Computed properties of SnW3S4Se4 (P-6m2)

SnW3S4Se4 was built from WSSe (P-6m2; itself made from WS2 by substitution) by replacing 25% of the W by Sn in an ordered pattern. Its cell repeats the parent's along one axis only, so it is a superlattice, whose gap and energy can be far from those of a well-mixed alloy.

rVV10: plane-wave DFT, gave the structure

Computing times, on virtual CPUs of a shared Intel Xeon (Granite Rapids) server
Method | k-points | One run
rVV10 | 11×11×1 | 1.8 min on 1 CPU
HSE06 | 6×6×1 | 2.9 min on 2 CPUs
One run is the wall time to compute the 12-atom cell from scratch, at fixed geometry with those k-points, plus any analysis of its bands, orbitals and charges, which differs between methods.

A machine-learned potential finds that this structure, once disturbed, distorts and gains at least 43 meV per atom. The density of states is a broadened average over interpolated bands, and can be 20% or more from the value at the Fermi level itself. The formation energy's elemental references include the S8 molecule. The geometry comes from the rVV10 functional, which tends to make lattice constants too large, by up to about 3%.

Property | rVV10
Formation energy (eV/atom) | −0.485
Volume per atom (Å³) | 21.10
Density of states within 0.4 eV of E_F (states/eV per atom) | 0.25

It has no band gap in rVV10, and the states at the Fermi level are mainly Se p.

At 0 K, rVV10 finds a vibration that is very soft or unstable.

The crystal is hexagonal (P-6m2). Its primitive cell in extended XYZ format, in Å:
12
Lattice="3.2642 0 0 -1.6321 2.8269 0 0 0 27.4418" pbc="T T T"
S 0 0 5.725
S 0 0 18.581
S 0 0 8.86
S 0 0 21.717
Se 0 1.885 11.992
Se 0 1.885 24.964
Se 0 1.885 2.477
Se 0 1.885 15.45
Sn 0 0 0
W 0 0 13.721
W 0 1.885 7.293
W 0 1.885 20.149